Relaxed structures: CuPbF6

In CuPbF6, every Cu atom was replaced by Zn or Hg. Each began in the structure of CuPbF6, and the atoms and the lattice relaxed within its symmetry.

CuPbF6 (P-3), spin-polarized, relaxed in PBEsol (Quantum ESPRESSO) (doubtful):
{"group": "P-3", "cell": {"a": 5.239, "c": 14.733}, "sites": [["Cu", "1a", 0, 0, 0], ["Cu", "2d", "1/3", "2/3", 0.8593], ["F", "6g", 0.0153, 0.6294, 0.7788], ["F", "6g", 0.0219, 0.6694, 0.3913], ["F", "6g", 0.0791, 0.3308, 0.9285], ["Pb", "1b", 0, 0, 0.5], ["Pb", "2d", "1/3", "2/3", 0.3035]]}
